Cubic CdCo3Mn4O12 from first principles

The starting structure is that of Mn7CdO12 (Im-3), with the Mn on one of its sites replaced by Co.

Method
VASP relaxed the atoms and the lattice in PBE+U, with PBE PAW potentials (O, Mn_pv, Co, Cd), a 520 eV cutoff, Gaussian smearing of 0.05 eV, U = 3.9 eV on Mn d, U = 3.32 eV on Co d and 4×4×4 k-points along the computed cell's own vectors. r2SCAN was run once at that geometry, with no U, from the same starting spins. The spins are collinear and spin–orbit coupling is left out, so no moment has an orbital part. An atom's moment is the part within a sphere round it, so the atoms' moments needn't add up to the cell's. In a test, such moments on V to Ni lay typically 0.2 to 0.4 μB from measured ordered moments. In a test, a search of spin orders like the one below ended with antiparallel spins for three in four known antiferromagnets, and with parallel ones for seven in eight ferromagnets.

Computing times, on virtual CPUs of a shared Intel Xeon server
Method | k-points | Work | Runs | Total CPU time
PBE+U (VASP) | 4×4×4 | 1 cell of 20 atoms, relaxed | 17 | 7.6 h
r2SCAN (VASP) | 4×4×4 | 1 cell of 20 atoms, fixed geometry | 1 | 15 min
A total includes any relaxation, mostly from another method's geometry, and further runs for band edges, spin states, other properties or references, whose cells and meshes can differ.

In a metal, r2SCAN tends to overstate moments. The PBE+U formation energy is against the pure elements, each relaxed by the same method but with no U on Mn or Co. It includes the fitted corrections of Wang et al. (2021) that the Materials Project uses: −0.687 eV for each O, −1.668 eV for each Mn and −1.638 eV for each Co. In a test on known compounds, such values lay typically 0.05 eV per atom from measured enthalpies, and over 0.18 in one case of ten. It doesn't show whether the crystal is stable against other compounds.

Structure
The crystal is cubic (Im-3). Its 20-atom cell in fractional coordinates:
a, b, c = 6.426, 6.426, 6.426 Å; α, β, γ = 109.47°, 109.47°, 109.47°
O 0.1756 0.8646 0.6889
O 0.8244 0.1354 0.3111
O 0.8244 0.5133 0.6889
O 0.1756 0.4867 0.3111
O 0.8646 0.6889 0.1756
O 0.1354 0.3111 0.8244
O 0.5133 0.6889 0.8244
O 0.4867 0.3111 0.1756
O 0.6889 0.1756 0.8646
O 0.3111 0.8244 0.1354
O 0.6889 0.8244 0.5133
O 0.3111 0.1756 0.4867
Mn 0 0 0.5
Mn 0.5 0 0
Mn 0 0.5 0
Mn 0.5 0.5 0.5
Co 0.5 0 0.5
Co 0 0.5 0.5
Co 0.5 0.5 0
Cd 0 0 0

Spin moments in μB, in the same order of atoms:
PBE+U: −0.09 −0.09 −0.09 −0.09 −0.09 −0.09 −0.09 −0.09 −0.09 −0.09 −0.09 −0.09 3.74 3.74 3.74 3.74 2.23 2.23 2.23 0.01
r2SCAN: 0.01 0.01 0.01 0.01 0.01 0.01 0.01 0.01 0.01 0.01 0.01 0.01 3.48 3.48 3.48 3.48 2.13 2.13 2.13 0.02

Results
Net spin moment of the 20-atom cell: PBE+U gives 21.00 μB, r2SCAN gives 20.98 μB
Formation energy: PBE+U gives −1.594 eV/atom
Volume: PBE+U gives 10.21 Å³ per atom

In PBE+U the state given has parallel spins, and no gap or one of under 0.1 eV. Its spins started with sizes of 5 μB on Mn and 4 μB on Co. The crystal was first relaxed from a start with parallel spins, and two other patterns of signs were then tried at that geometry. The first state is the one given. The nearest other had antiparallel spins that don't cancel, with a net moment of 8.18 μB for this cell, and lay 73 meV per atom of Co or Mn above it. An order that wasn't tried may lie lower. The relaxation kept the symmetry of the atoms and their starting spins. Any distortions of under 0.02 Å were then averaged out.